Relaxed structures: HfZr2VN4

In HfZr2VN4, every Zr atom was replaced by Ti or Mo. Each began in the structure of HfZr2VN4, and the atoms and the lattice relaxed within its symmetry.

HfMo2VN4 (Cm), unstable to distortion according to a learned potential, relaxed in r2SCAN (doubtful: the cells may differ in a second way, such as a distortion that only some of them made, so their differences needn't come from the stated change):
{"group": "Cm", "cell": {"a": 20.635, "b": 3.011, "c": 5.255, "beta": 94.58}, "sites": [["Hf", "2a", 0.2445, 0, 0.7416], ["Hf", "2a", 0.2445, 0.5, 0.2458], ["Mo", "2a", 0.0011, 0.5, 0.4629], ["Mo", "2a", 0.0083, 0, 0.0598], ["Mo", "2a", 0.3728, 0, 0.0784], ["Mo", "2a", 0.3773, 0.5, 0.6617], ["N", "2a", 0.0608, 0, 0.6928], ["N", "2a", 0.0734, 0.5, 0.1921], ["N", "2a", 0.1812, 0, 0.0557], ["N", "2a", 0.1844, 0.5, 0.5549], ["N", "2a", 0.3072, 0.5, 0.9323], ["N", "2a", 0.3138, 0, 0.4306], ["N", "2a", 0.4322, 0.5, 0.3151], ["N", "2a", 0.4464, 0, 0.8194], ["V", "2a", 0.1258, 0.5, 0.8415], ["V", "2a", 0.1264, 0, 0.4153]]}

HfTi2VN4 (Cm), held on the lattice of HfZr2VN4, spin-polarized, relaxed in PBEsol:
{"group": "Cm", "cell": {"a": 20.37, "b": 3.154, "c": 5.458, "beta": 95.16}, "sites": [["Hf", "2a", 0.2483, 0.5, 0.2487], ["Hf", "2a", 0.2483, 0, 0.7487], ["N", "2a", 0.0618, 0, 0.6882], ["N", "2a", 0.0618, 0.5, 0.1882], ["N", "2a", 0.1836, 0, 0.0594], ["N", "2a", 0.1836, 0.5, 0.5595], ["N", "2a", 0.3145, 0.5, 0.9379], ["N", "2a", 0.3145, 0, 0.4379], ["N", "2a", 0.4403, 0, 0.8141], ["N", "2a", 0.4403, 0.5, 0.3141], ["Ti", "2a", 0.0013, 0, 0.0061], ["Ti", "2a", 0.0013, 0.5, 0.5061], ["Ti", "2a", 0.3793, 0, 0.1258], ["Ti", "2a", 0.3793, 0.5, 0.6258], ["V", "2a", 0.1209, 0, 0.37], ["V", "2a", 0.1209, 0.5, 0.8697]]}

HfTi2VN4 (Cm), held on the lattice of HfZr2VN4, spin-polarized, relaxed in r2SCAN:
{"group": "Cm", "cell": {"a": 20.547, "b": 3.213, "c": 5.514, "beta": 95.26}, "sites": [["Hf", "2a", 0.2491, 0.5, 0.2517], ["Hf", "2a", 0.2491, 0, 0.7517], ["N", "2a", 0.0584, 0, 0.687], ["N", "2a", 0.0585, 0.5, 0.187], ["N", "2a", 0.1885, 0, 0.0646], ["N", "2a", 0.1885, 0.5, 0.5646], ["N", "2a", 0.3139, 0, 0.4396], ["N", "2a", 0.3139, 0.5, 0.9396], ["N", "2a", 0.4393, 0.5, 0.3125], ["N", "2a", 0.4393, 0, 0.8125], ["Ti", "2a", 0.0004, 0.5, 0.4888], ["Ti", "2a", 0.0005, 0, 0.9889], ["Ti", "2a", 0.38, 0.5, 0.6324], ["Ti", "2a", 0.38, 0, 0.1323], ["V", "2a", 0.1203, 0, 0.3734], ["V", "2a", 0.1204, 0.5, 0.8733]]}
